Crystal record: Ni2Hg3P10 (R3m)

The starting structure is that of Cu2Cd3P10 (R3m), with Cu replaced by Ni, and Cd replaced by Hg.

VASP relaxed the atoms and the lattice in PBE, with PBE PAW potentials (P, Ni_pv, Hg), a 520 eV cutoff, Gaussian smearing of 0.1 eV and 5×5×5 k-points along the computed cell's own vectors. The spins are collinear and spin–orbit coupling is left out, so no moment has an orbital part. An atom's moment is the part within a sphere round it, so the atoms' moments needn't add up to the cell's.

Computing times, on virtual CPUs of a shared Intel Xeon server
Method | k-points | Work | Runs | Total CPU time
PBE (VASP) | 5×5×5 | 1 cell of 15 atoms, relaxed | 5 | 65 min
A total includes any relaxation, mostly from another method's geometry, and further runs for band edges, spin states, other properties or references, whose cells and meshes can differ.

The PBE formation energy is against the pure elements, each relaxed by the same method, and has no fitted corrections. In a test on known compounds, such values lay typically 0.05 eV per atom from measured enthalpies, and over 0.18 in one case of ten. It doesn't show whether the crystal is stable against other compounds.

The crystal is trigonal, R3m (No. 160, hexagonal axes), with a = 7.418 Å, c = 18.034 Å. These and the sites are of the conventional cell, and the computed one has 15 atoms.

Element | Site | Position | Spin moment in PBE (μB)
P | 9b | 0.0094, 0.5047, 0.0098 | 0.00
P | 9b | 0.3503, 0.1751, 0.1627 | 0.00
P | 9b | 0.3296, 0.1648, 0.0405 | 0.00
P | 3a | 0, 0, 0.8766 | 0.00
Ni | 3a | 0, 0, 0.0005 | 0.00
Ni | 3a | 0, 0, 0.3869 | 0.00
Hg | 9b | 0.2035, 0.4069, 0.1990 | 0.00

Net spin moment of the 15-atom cell: PBE gives 0.00 μB
Formation energy: PBE gives −0.034 eV/atom
Volume: PBE gives 19.10 Å³ per atom

In PBE the state given has no atom with a moment of 0.1 μB or more, and no gap or one of under 0.1 eV. Its spins started with sizes of 1.5 μB on Ni. The crystal was first relaxed from a start with parallel spins, and one other pattern of signs was then tried at that geometry. That ended with much the same moments as the first. An order that wasn't tried may lie lower. The relaxation kept the symmetry of the atoms and their starting spins. Any distortions of under 0.02 Å were then averaged out.